Relaxed structures: LaFeS3

In LaFeS3, every S atom was replaced by Se or Te. Each began in the structure of LaFeS3, and the atoms and the lattice relaxed within its symmetry.

LaFeS3 (Pm-3m), spin-polarized, unstable to distortion according to a learned potential, relaxed in PBE (Quantum ESPRESSO):
{"group": "Pm-3m", "cell": {"a": 4.588}, "sites": [["Fe", "1b", 0.5, 0.5, 0.5], ["La", "1a", 0, 0, 0], ["S", "3c", 0, 0.5, 0.5]]}

LaFeS3 (Pm-3m), spin-polarized, unstable to distortion according to a learned potential, relaxed in LDA (VASP):
{"group": "Pm-3m", "cell": {"a": 4.47}, "sites": [["Fe", "1b", 0.5, 0.5, 0.5], ["La", "1a", 0, 0, 0], ["S", "3c", 0, 0.5, 0.5]]}

LaFeSe3 (Pm-3m), spin-polarized, unstable to distortion according to a learned potential, relaxed in LDA (VASP):
{"group": "Pm-3m", "cell": {"a": 4.702}, "sites": [["Fe", "1b", 0.5, 0.5, 0.5], ["La", "1a", 0, 0, 0], ["Se", "3c", 0, 0.5, 0.5]]}

LaFeTe3 (Pm-3m), spin-polarized, unstable to distortion according to a learned potential, relaxed in PBE (Quantum ESPRESSO):
{"group": "Pm-3m", "cell": {"a": 5.232}, "sites": [["Fe", "1b", 0.5, 0.5, 0.5], ["La", "1a", 0, 0, 0], ["Te", "3c", 0, 0.5, 0.5]]}

LaFeTe3 (Pm-3m), spin-polarized, unstable to distortion according to a learned potential, relaxed in LDA (VASP) (doubtful):
{"group": "Pm-3m", "cell": {"a": 5.049}, "sites": [["Fe", "1b", 0.5, 0.5, 0.5], ["La", "1a", 0, 0, 0], ["Te", "3c", 0, 0.5, 0.5]]}

LaFeSe3 (Pm-3m), held on the lattice of LaFeS3, spin-polarized, relaxed in PBE (Quantum ESPRESSO):
{"group": "Pm-3m", "cell": {"a": 4.588}, "sites": [["Fe", "1b", 0.5, 0.5, 0.5], ["La", "1a", 0, 0, 0], ["Se", "3c", 0, 0.5, 0.5]]}

LaFeSe3 (Pm-3m), held on the lattice of LaFeS3, spin-polarized, relaxed in LDA (VASP) (doubtful):
{"group": "Pm-3m", "cell": {"a": 4.47}, "sites": [["Fe", "1b", 0.5, 0.5, 0.5], ["La", "1a", 0, 0, 0], ["Se", "3c", 0, 0.5, 0.5]]}
